Crystal record: VPtSe3Te (Pm)

The starting structure is that of PtSe2 (P-3m1), with 1/2 of the Pt replaced by V and 1/4 of the Se replaced by Te in one ordered arrangement.

How was it computed?
r2SCAN+D3(BJ): meta-GGA DFT (our DFT code), gave the structure
HSE06+D3(BJ): hybrid DFT (our DFT code), at the r2SCAN+D3(BJ) geometry
rVV10: plane-wave DFT (our DFT code), relaxed for itself

Computing times, on virtual CPUs of a shared AMD EPYC server
Method | k-points | One run
r2SCAN+D3(BJ) (our DFT code) | 7×11×6 | 2.7 min on 2 CPUs
r2SCAN+D3(BJ) (VASP) | 7×11×6 | not given
rVV10 (our DFT code) | 7×11×6 | 1.9 min on 2 CPUs
TM (VASP) | 7×11×6 | not given
r2SCAN (VASP) | 7×11×6 | not given
r2SCAN+D3(BJ)+SOC (VASP) | 7×11×6 | not given
HSE06+D3(BJ) (our DFT code) | 7×10×6 | 2.1 min on 16 CPUs
HSE03 (VASP) | 4×6×4 | not given
One run is the wall time to compute the 6-atom cell from scratch, at fixed geometry with those k-points, plus any analysis of its bands, orbitals and charges, which differs between methods.

r2SCAN+D3(BJ) tends to overstate a metal's moments. HSE06+D3(BJ) tends to make a metal's bands too wide and its moments too large, so a GGA is often nearer to measurement. The density of states is a broadened average over interpolated bands, and can be 20% or more from the value at the Fermi level itself. Bulk VPtSe3Te was computed with parallel spins. At its relaxed geometry under rVV10, the lower of two antiparallel starts ends within 15 meV per magnetic atom, so the true order is left open.

What does the calculation predict?
Formation energy (eV/atom): r2SCAN+D3(BJ) gives −0.564, rVV10 gives −0.418
Spin moment per atom (μB): r2SCAN+D3(BJ) gives 0.17, HSE06+D3(BJ) gives 0.16, rVV10 gives 0.17
Volume per atom (Å³): r2SCAN+D3(BJ) gives 22.22, rVV10 gives 22.99
Density of states at E_F (states/eV per atom): r2SCAN+D3(BJ) gives 0.13, HSE06+D3(BJ) gives 0.05, rVV10 gives 0.33

It has no band gap in r2SCAN+D3(BJ). It has none in HSE06+D3(BJ) either.

Where are the atoms?
The crystal is monoclinic, Pm (No. 6), with a = 5.998 Å, b = 3.679 Å, c = 6.047 Å, β = 92.5°. Its sites are V 1a (0.994, 0, 0.556); Se 1b (0.788, 1/2, 0.325), 1a (0.722, 0, 0.822), 1b (0.263, 1/2, 0.655); Te 1a (0.238, 0, 0.175); Pt 1b (0.995, 1/2, 0.967).